Trigonal IrPtGe2Si2 from first principles

IrPtGe2Si2 was modelled from IrNiGe2Si2 (R-3m; itself made from CoNiSi4 by substitution) by replacing Ni by Pt.

The geometry is from r2SCAN (VASP, 500 eV cutoff) under symmetry constraints. Single-point runs followed with RPA@r2SCAN (VASP). Values from PBEsol (GPAW) and the machine-learned potential MACE-MPA-0 follow a separate relaxation.

Computing times, on virtual CPUs of a shared Intel Xeon server
Method | k-points | One run
r2SCAN (VASP) | 10×10×10 | not given
r2SCAN (GPAW) | 10×10×10 | 8 min on 8 CPUs
PBEsol (GPAW) | 10×10×10 | 2.6 min on 8 CPUs
r2SCAN-L (VASP) | 10×10×10 | not given
TPSS (VASP) | 10×10×10 | not given
HSE06 (VASP) | 8×8×8 | not given
RPA@r2SCAN (VASP) | n/a | not given
MACE-MPA-0 | n/a | under 1 s on 1 CPU
One run is the wall time to compute the 6-atom cell from scratch, at fixed geometry with those k-points, plus any analysis of its bands, orbitals and charges, which differs between methods. HSE06 (VASP) takes its exact exchange from every second k-point along each axis. The RPA's time for a cell covers about twenty starts of its program, on the primitive cell and several k-meshes, which count as one run.

The RPA's numerical error is about 5 meV per atom in a crystal with a clear gap and 15 in one without, or at times three times that, so it doesn't resolve smaller differences. The density of states is a broadened average over interpolated bands, and can be 20% or more from the value at the Fermi level itself.

The crystal is trigonal, R-3m (No. 166, hexagonal axes), with a = 4.115 Å, c = 20.384 Å. Its sites are Si 6c (0, 0, 0.1233); Pt 3b (0, 0, 1/2); Ge 6c (0, 0, 0.3750); Ir 3a (0, 0, 0).

Method | Formation energy (eV/atom) | Volume per atom (Å³) | Bulk modulus (GPa) | Density of states at E_F (states/eV per atom)
r2SCAN | −0.360 | 16.60 | n/a | 0.20
PBEsol | −0.403 | 16.55 | n/a | 0.21
RPA@r2SCAN | −0.276 | n/a | n/a | n/a
MACE-MPA-0 | −0.354 | 16.98 | 153 | n/a

It has no band gap in r2SCAN. It has none in HSE06 either.

At 0 K, MACE-MPA-0 finds no imaginary vibration in a supercell of 24 atoms.